Relaxed structures: Sn2Ge3Si3

In Sn2Ge3Si3 at 2 GPa, every Ge atom was replaced by C or Pb. Each began in the structure of Sn2Ge3Si3, and the atoms and the lattice relaxed at 2 GPa within its symmetry.

Sn2C3Si3 (P3m1), at 2 GPa, relaxed in PBEsol (GPAW):
{"group": "P3m1", "cell": {"a": 3.466, "c": 11.595}, "sites": [["C", "1a", 0, 0, 0.3882], ["C", "1a", 0, 0, 0.9274], ["C", "1b", "1/3", "2/3", 0.1791], ["Si", "1a", 0, 0, 0.5518], ["Si", "1b", "1/3", "2/3", 0.3404], ["Si", "1c", "2/3", "1/3", 0.6393], ["Sn", "1a", 0, 0, 0.1134], ["Sn", "1c", "2/3", "1/3", 0.8605]]}

Sn2Pb3Si3 (P3m1), at 2 GPa, relaxed in PBEsol (GPAW):
{"group": "P3m1", "cell": {"a": 4.295, "c": 14.605}, "sites": [["Pb", "1a", 0, 0, 0.4214], ["Pb", "1a", 0, 0, 0.8994], ["Pb", "1b", "1/3", "2/3", 0.1795], ["Si", "1a", 0, 0, 0.6029], ["Si", "1b", "1/3", "2/3", 0.3594], ["Si", "1c", "2/3", "1/3", 0.6344], ["Sn", "1a", 0, 0, 0.0916], ["Sn", "1c", "2/3", "1/3", 0.8114]]}
